Relaxed structures: Sc3InN4

Biaxial strain was applied to Sc3InN4 in the (001) plane. Positive strain is tensile. Indices refer to the conventional cell of the ordered crystal (C2/m). On the cubic axes of the simpler crystal in which Sc and In aren't told apart, (001) is of the type {311}. The atoms and the rest of the lattice relaxed, so that the only stress is the imposed one.

Sc3InN4 (C2/m), -1% biaxial strain in the (001) plane, relaxed in PBE (VASP):
{"group": "C2/m", "cell": {"a": 10.573, "b": 3.207, "c": 5.623, "beta": 99.39}, "sites": [["In", "2d", 0, 0.5, 0.5], ["N", "4i", 0.1271, 0.5, 0.8868], ["N", "4i", 0.1306, 0, 0.3697], ["Sc", "2a", 0, 0, 0], ["Sc", "4i", 0.2499, 0.5, 0.2486]]}

Sc3InN4 (C2/m), -2% biaxial strain in the (001) plane, relaxed in PBE (VASP):
{"group": "C2/m", "cell": {"a": 10.466, "b": 3.174, "c": 5.657, "beta": 99.11}, "sites": [["In", "2d", 0, 0.5, 0.5], ["N", "4i", 0.1274, 0.5, 0.8874], ["N", "4i", 0.1303, 0, 0.3699], ["Sc", "2a", 0, 0, 0], ["Sc", "4i", 0.2499, 0, 0.7515]]}

Sc3InN4 (C2/m), -3% biaxial strain in the (001) plane, relaxed in PBE (VASP):
{"group": "C2/m", "cell": {"a": 10.359, "b": 3.142, "c": 5.693, "beta": 98.88}, "sites": [["In", "2d", 0, 0.5, 0.5], ["N", "4i", 0.1277, 0.5, 0.8878], ["N", "4i", 0.1301, 0, 0.3701], ["Sc", "2a", 0, 0, 0], ["Sc", "4i", 0.2496, 0, 0.7516]]}

Sc3InN4 (C2/m), -3% biaxial strain in the (001) plane, other dimensions held, relaxed in PBE (VASP):
{"group": "C2/m", "cell": {"a": 10.359, "b": 3.142, "c": 5.587, "beta": 99.45}, "sites": [["In", "2d", 0, 0.5, 0.5], ["N", "4i", 0.1272, 0.5, 0.8869], ["N", "4i", 0.1305, 0, 0.3698], ["Sc", "2a", 0, 0, 0], ["Sc", "4i", 0.2495, 0, 0.7509]]}
